Tetragonal NaScN2I2 from first principles

This crystal was modelled from LiScN2Cl2 (P21/c; itself made from MgO2 by substitution) by replacing Cl by I, then replacing Li by Na.

Method
Structure relaxed by PBEsol in the program Quantum ESPRESSO. Relaxed separately: the machine-learned potential PET-OMat-S.

Computing times, on virtual CPUs of a shared server
Method | k-points | One run
PBEsol (Quantum ESPRESSO) | 6×4×4 | 2 min on 8 CPUs
TPSS (VASP) | 6×4×4 | not given
PET-OMat-S | n/a | under 1 s on 1 CPU
One run is the wall time to compute the 12-atom cell from scratch, at fixed geometry with those k-points, plus any analysis of its bands, orbitals and charges, which differs between methods.

The density of states is a broadened average over interpolated bands, and can be 20% or more from the value at the Fermi level itself. The formation energy's elemental references include the I2 molecule.

Structure
data_NaScN2I2
_symmetry_space_group_name_H-M 'P4/mbm'
_symmetry_Int_Tables_number 127
_cell_length_a 8.084
_cell_length_b 8.084
_cell_length_c 5.204
_cell_angle_alpha 90
_cell_angle_beta 90
_cell_angle_gamma 90
loop_
_atom_site_label
_atom_site_fract_x
_atom_site_fract_y
_atom_site_fract_z
Na1 0 0.5 0.5
N1 0 0 0.3864
I1 0.3271 0.1729 0
Sc1 0 0 0

Stability
At 0 K, PET-OMat-S finds a vibration that is very soft or unstable.

Properties
Formation energy (eV/atom): PBEsol gives −0.930, PET-OMat-S gives −0.868
Volume per atom (Å³): PBEsol gives 28.34, PET-OMat-S gives 29.95
Bulk modulus (GPa): PET-OMat-S gives 28
Density of states within 0.4 eV of E_F (states/eV per atom): PBEsol gives 0.37

It has no band gap in PBEsol, and the states at the Fermi level are mainly N p and Sc d.